Relaxed structures: Ca2Nb2O7

In Ca2Nb2O7, one Nb atom in 8 was replaced by Cu, Te or Au. All runs used one cell of 44 atoms, in which the atoms and the lattice relaxed.

Cu substituting for Nb in Ca2Nb2O7 (Fd-3m), 1 in 8, spin-polarized, relaxed in r2SCAN:
{"group": "P2/m", "cell": {"a": 7.324, "b": 7.356, "c": 10.343, "beta": 90.98}, "sites": [["Ca", "1a", 0, 0, 0], ["Ca", "1d", 0.5, 0, 0], ["Ca", "1f", 0, 0.5, 0.5], ["Ca", "1h", 0.5, 0.5, 0.5], ["Ca", "4o", 0.2504, 0.246, 0.7444], ["Cu", "1g", 0.5, 0, 0.5], ["Nb", "1b", 0, 0.5, 0], ["Nb", "1c", 0, 0, 0.5], ["Nb", "1e", 0.5, 0.5, 0], ["Nb", "4o", 0.2567, 0.2467, 0.2552], ["O", "2m", 0.2487, 0, 0.5682], ["O", "2m", 0.2501, 0, 0.1795], ["O", "2m", 0.251, 0, 0.8754], ["O", "2n", 0.2496, 0.5, 0.9302], ["O", "2n", 0.2509, 0.5, 0.6248], ["O", "2n", 0.2599, 0.5, 0.3215], ["O", "4o", 0.0545, 0.1963, 0.3736], ["O", "4o", 0.0602, 0.3061, 0.1253], ["O", "4o", 0.4466, 0.3063, 0.127], ["O", "4o", 0.4482, 0.1861, 0.379]]}

Cu substituting for Nb in Ca2Nb2O7 (Fd-3m), 1 in 8, spin-polarized, relaxed in PBEsol:
{"group": "P2/m", "cell": {"a": 7.297, "b": 7.331, "c": 10.312, "beta": 90.96}, "sites": [["Ca", "1a", 0, 0, 0], ["Ca", "1d", 0.5, 0, 0], ["Ca", "1f", 0, 0.5, 0.5], ["Ca", "1h", 0.5, 0.5, 0.5], ["Ca", "4o", 0.2501, 0.2452, 0.7445], ["Cu", "1g", 0.5, 0, 0.5], ["Nb", "1b", 0, 0.5, 0], ["Nb", "1c", 0, 0, 0.5], ["Nb", "1e", 0.5, 0.5, 0], ["Nb", "4o", 0.2569, 0.2466, 0.2552], ["O", "2m", 0.2484, 0, 0.8749], ["O", "2m", 0.2491, 0, 0.5683], ["O", "2m", 0.2505, 0, 0.1792], ["O", "2n", 0.2495, 0.5, 0.9299], ["O", "2n", 0.2512, 0.5, 0.6252], ["O", "2n", 0.2604, 0.5, 0.3218], ["O", "4o", 0.0541, 0.1967, 0.3736], ["O", "4o", 0.0604, 0.306, 0.1253], ["O", "4o", 0.447, 0.306, 0.1271], ["O", "4o", 0.449, 0.1866, 0.379]]}

Te substituting for Nb in Ca2Nb2O7 (Fd-3m), 1 in 8, spin-polarized, relaxed in r2SCAN:
{"group": "P2/m", "cell": {"a": 7.388, "b": 7.391, "c": 10.451, "beta": 90.02}, "sites": [["Ca", "1a", 0, 0, 0], ["Ca", "1d", 0.5, 0, 0], ["Ca", "1f", 0, 0.5, 0.5], ["Ca", "1h", 0.5, 0.5, 0.5], ["Ca", "4o", 0.25, 0.2511, 0.7513], ["Nb", "1b", 0, 0.5, 0], ["Nb", "1c", 0, 0, 0.5], ["Nb", "1e", 0.5, 0.5, 0], ["Nb", "4o", 0.2496, 0.2503, 0.2496], ["O", "2m", 0.2475, 0, 0.5735], ["O", "2m", 0.2496, 0, 0.876], ["O", "2m", 0.2505, 0, 0.1834], ["O", "2n", 0.2483, 0.5, 0.6254], ["O", "2n", 0.2484, 0.5, 0.3165], ["O", "2n", 0.2495, 0.5, 0.9325], ["O", "4o", 0.0579, 0.3075, 0.1249], ["O", "4o", 0.0603, 0.1919, 0.3757], ["O", "4o", 0.4422, 0.3077, 0.1246], ["O", "4o", 0.4481, 0.1994, 0.3737], ["Te", "1g", 0.5, 0, 0.5]]}

Te substituting for Nb in Ca2Nb2O7 (Fd-3m), 1 in 8, spin-polarized, relaxed in PBEsol:
{"group": "P2/m", "cell": {"a": 7.367, "b": 7.371, "c": 10.419, "beta": 90.0}, "sites": [["Ca", "1a", 0, 0, 0], ["Ca", "1d", 0.5, 0, 0], ["Ca", "1f", 0, 0.5, 0.5], ["Ca", "1h", 0.5, 0.5, 0.5], ["Ca", "4o", 0.2498, 0.2514, 0.7516], ["Nb", "1b", 0, 0.5, 0], ["Nb", "1c", 0, 0, 0.5], ["Nb", "1e", 0.5, 0.5, 0], ["Nb", "4o", 0.2495, 0.2502, 0.2494], ["O", "2m", 0.2468, 0, 0.5742], ["O", "2m", 0.2497, 0, 0.876], ["O", "2m", 0.2503, 0, 0.1828], ["O", "2n", 0.248, 0.5, 0.3157], ["O", "2n", 0.2481, 0.5, 0.6255], ["O", "2n", 0.2496, 0.5, 0.9324], ["O", "4o", 0.0573, 0.3073, 0.1249], ["O", "4o", 0.0604, 0.1923, 0.3758], ["O", "4o", 0.4424, 0.3073, 0.1245], ["O", "4o", 0.4482, 0.2015, 0.3739], ["Te", "1g", 0.5, 0, 0.5]]}

Au substituting for Nb in Ca2Nb2O7 (Fd-3m), 1 in 8, relaxed in r2SCAN:
{"group": "P2/m", "cell": {"a": 7.354, "b": 7.38, "c": 10.417, "beta": 90.31}, "sites": [["Au", "1g", 0.5, 0, 0.5], ["Ca", "1a", 0, 0, 0], ["Ca", "1d", 0.5, 0, 0], ["Ca", "1f", 0, 0.5, 0.5], ["Ca", "1h", 0.5, 0.5, 0.5], ["Ca", "4o", 0.2509, 0.2486, 0.7486], ["Nb", "1b", 0, 0.5, 0], ["Nb", "1c", 0, 0, 0.5], ["Nb", "1e", 0.5, 0.5, 0], ["Nb", "4o", 0.2517, 0.2493, 0.2509], ["O", "2m", 0.2492, 0, 0.876], ["O", "2m", 0.2503, 0, 0.1832], ["O", "2m", 0.2504, 0, 0.5733], ["O", "2n", 0.2485, 0.5, 0.6256], ["O", "2n", 0.2496, 0.5, 0.9326], ["O", "2n", 0.2524, 0.5, 0.318], ["O", "4o", 0.0576, 0.1912, 0.3747], ["O", "4o", 0.0589, 0.3074, 0.1253], ["O", "4o", 0.4434, 0.3076, 0.1257], ["O", "4o", 0.449, 0.1972, 0.3758]]}

Au substituting for Nb in Ca2Nb2O7 (Fd-3m), 1 in 8, relaxed in PBEsol:
{"group": "P2/m", "cell": {"a": 7.328, "b": 7.359, "c": 10.383, "beta": 90.37}, "sites": [["Au", "1g", 0.5, 0, 0.5], ["Ca", "1a", 0, 0, 0], ["Ca", "1d", 0.5, 0, 0], ["Ca", "1f", 0, 0.5, 0.5], ["Ca", "1h", 0.5, 0.5, 0.5], ["Ca", "4o", 0.2507, 0.2485, 0.7485], ["Nb", "1b", 0, 0.5, 0], ["Nb", "1c", 0, 0, 0.5], ["Nb", "1e", 0.5, 0.5, 0], ["Nb", "4o", 0.2521, 0.2493, 0.251], ["O", "2m", 0.2491, 0, 0.8761], ["O", "2m", 0.2502, 0, 0.1829], ["O", "2m", 0.2503, 0, 0.574], ["O", "2n", 0.2484, 0.5, 0.6257], ["O", "2n", 0.2496, 0.5, 0.9322], ["O", "2n", 0.2527, 0.5, 0.3182], ["O", "4o", 0.0574, 0.1914, 0.3746], ["O", "4o", 0.0589, 0.3072, 0.1253], ["O", "4o", 0.4438, 0.3074, 0.1257], ["O", "4o", 0.4499, 0.1978, 0.3758]]}
